Au4Ag4Ge (I4/mmm)

Au4Ag4Ge was built from Au4Ag4Sn (I4/mmm) by replacing Sn by Ge.

Method
Our DFT code relaxed the cell in r2SCAN, with our DFT code's soft PAW datasets, plane waves to 500 eV, Gaussian smearing of 0.1 eV. A copy was also relaxed with PBEsol (our DFT code) and the machine-learned potential MACE-MPA-0.

Computing times, on virtual CPUs of a shared AMD EPYC server
Method | k-points | One run
r2SCAN (our DFT code) | 9×9×9 | 87 s on 1 CPU
PBEsol (our DFT code) | 9×9×9 | 96 s on 1 CPU
OFR2 (VASP) | 9×9×9 | not given
r2SCAN+SOC (our DFT code) | 9×9×9 | 2 min on 4 CPUs
HSE06 (our DFT code) | 9×9×9 | 48 s on 16 CPUs
MACE-MPA-0 | n/a | under 1 s on 1 CPU
One run is the wall time to compute the 9-atom cell from scratch, at fixed geometry with those k-points, plus any analysis of its bands, orbitals and charges, which differs between methods.

The density of states is a broadened average over interpolated bands, and can be 20% or more from the value at the Fermi level itself.

Structure
The crystal is tetragonal (I4/mmm). Its primitive cell in extended XYZ format, in Å:
9
Lattice="-4.4427 4.4427 1.9879 4.4427 -4.4427 1.9879 4.4427 4.4427 -1.9879" pbc="T T T"
Ag 2.982 0 0
Ag 5.903 0 0
Ag 0 2.982 0
Ag 0 5.903 0
Ge 0 0 0
Au 2.966 2.966 0
Au 1.477 1.477 1.988
Au 1.477 -1.477 1.988
Au -1.477 1.477 1.988

Properties
Property | r2SCAN | PBEsol | MACE-MPA-0
Formation energy (eV/atom) | 0.012 | −0.015 | −0.010
Volume per atom (Å³) | 17.44 | 16.88 | 18.05
Bulk modulus (GPa) | n/a | n/a | 95
Density of states at E_F (states/eV per atom) | 0.28 | 0.30 | n/a

It has no band gap in r2SCAN. It has none in HSE06 either.

Stability
At 0 K, MACE-MPA-0 finds no imaginary vibration in a supercell of 72 atoms.